Relaxed structures: WGeO4

Biaxial strain was applied to WGeO4 in the (010) plane. Positive strain is tensile. Indices refer to the conventional cell of the ordered crystal (Pnna). The atoms and the rest of the lattice relaxed, so that the only stress is the imposed one.

WGeO4 (Pnna), relaxed in PBE (VASP):
{"group": "Pnna", "cell": {"a": 5.624, "b": 11.549, "c": 5.056}, "sites": [["Ge", "4c", 0.25, 0, 0.1687], ["O", "8e", 0.0962, 0.0994, 0.8987], ["O", "8e", 0.1354, 0.7039, 0.0005], ["W", "4d", 0.1533, 0.25, 0.75]]}

WGeO4 (Pnna), -1% biaxial strain in the (010) plane, relaxed in r2SCAN (VASP):
{"group": "Pnna", "cell": {"a": 5.491, "b": 11.468, "c": 4.937}, "sites": [["Ge", "4c", 0.25, 0, 0.1763], ["O", "8e", 0.0972, 0.0993, 0.9068], ["O", "8e", 0.1342, 0.7013, 0.0028], ["W", "4d", 0.1485, 0.25, 0.75]]}

WGeO4 (Pnna), -1% biaxial strain in the (010) plane, relaxed in PBE (VASP):
{"group": "Pnna", "cell": {"a": 5.568, "b": 11.6, "c": 5.006}, "sites": [["Ge", "4c", 0.25, 0, 0.173], ["O", "8e", 0.0952, 0.0997, 0.9016], ["O", "8e", 0.1381, 0.703, 0.0022], ["W", "4d", 0.1469, 0.25, 0.75]]}

WGeO4 (Pnna), -0.5% biaxial strain in the (010) plane, relaxed in r2SCAN (VASP):
{"group": "Pnna", "cell": {"a": 5.519, "b": 11.441, "c": 4.962}, "sites": [["Ge", "4c", 0.25, 0, 0.1742], ["O", "8e", 0.0979, 0.0992, 0.9052], ["O", "8e", 0.1326, 0.7019, 0.002], ["W", "4d", 0.1519, 0.25, 0.75]]}

WGeO4 (Pnna), -0.5% biaxial strain in the (010) plane, relaxed in PBE (VASP):
{"group": "Pnna", "cell": {"a": 5.596, "b": 11.575, "c": 5.031}, "sites": [["Ge", "4c", 0.25, 0, 0.1709], ["O", "8e", 0.0957, 0.0996, 0.9002], ["O", "8e", 0.1367, 0.7034, 0.0014], ["W", "4d", 0.1502, 0.25, 0.75]]}

WGeO4 (Pnna), +0.5% biaxial strain in the (010) plane, relaxed in r2SCAN (VASP):
{"group": "Pnna", "cell": {"a": 5.574, "b": 11.39, "c": 5.012}, "sites": [["Ge", "4c", 0.25, 0, 0.1702], ["O", "8e", 0.0992, 0.0988, 0.9022], ["O", "8e", 0.13, 0.703, 0.0005], ["W", "4d", 0.158, 0.25, 0.75]]}

WGeO4 (Pnna), +0.5% biaxial strain in the (010) plane, relaxed in PBE (VASP):
{"group": "Pnna", "cell": {"a": 5.653, "b": 11.523, "c": 5.082}, "sites": [["Ge", "4c", 0.25, 0, 0.1667], ["O", "8e", 0.0968, 0.0993, 0.8972], ["O", "8e", 0.1342, 0.7044, 0.9997], ["W", "4d", 0.1563, 0.25, 0.75]]}

WGeO4 (Pnna), +1% biaxial strain in the (010) plane, relaxed in r2SCAN (VASP):
{"group": "Pnna", "cell": {"a": 5.602, "b": 11.364, "c": 5.037}, "sites": [["Ge", "4c", 0.25, 0, 0.1681], ["O", "8e", 0.0997, 0.0986, 0.9009], ["O", "8e", 0.1289, 0.7035, 0.9997], ["W", "4d", 0.1608, 0.25, 0.75]]}

WGeO4 (Pnna), +1% biaxial strain in the (010) plane, relaxed in PBE (VASP):
{"group": "Pnna", "cell": {"a": 5.681, "b": 11.496, "c": 5.107}, "sites": [["Ge", "4c", 0.25, 0, 0.1646], ["O", "8e", 0.0972, 0.0991, 0.896], ["O", "8e", 0.1332, 0.7047, 0.9988], ["W", "4d", 0.1591, 0.25, 0.75]]}

WGeO4 (Pnna), +1% biaxial strain in the (010) plane, other dimensions held, relaxed in r2SCAN (VASP):
{"group": "Pnna", "cell": {"a": 5.602, "b": 11.418, "c": 5.037}, "sites": [["Ge", "4c", 0.25, 0, 0.1667], ["O", "8e", 0.0997, 0.0989, 0.9004], ["O", "8e", 0.1301, 0.704, 0], ["W", "4d", 0.1594, 0.25, 0.75]]}

WGeO4 (Pnna), +1% biaxial strain in the (010) plane, other dimensions held, relaxed in PBE (VASP):
{"group": "Pnna", "cell": {"a": 5.681, "b": 11.549, "c": 5.107}, "sites": [["Ge", "4c", 0.25, 0, 0.1633], ["O", "8e", 0.0972, 0.0994, 0.8956], ["O", "8e", 0.134, 0.7052, 0.9989], ["W", "4d", 0.158, 0.25, 0.75]]}
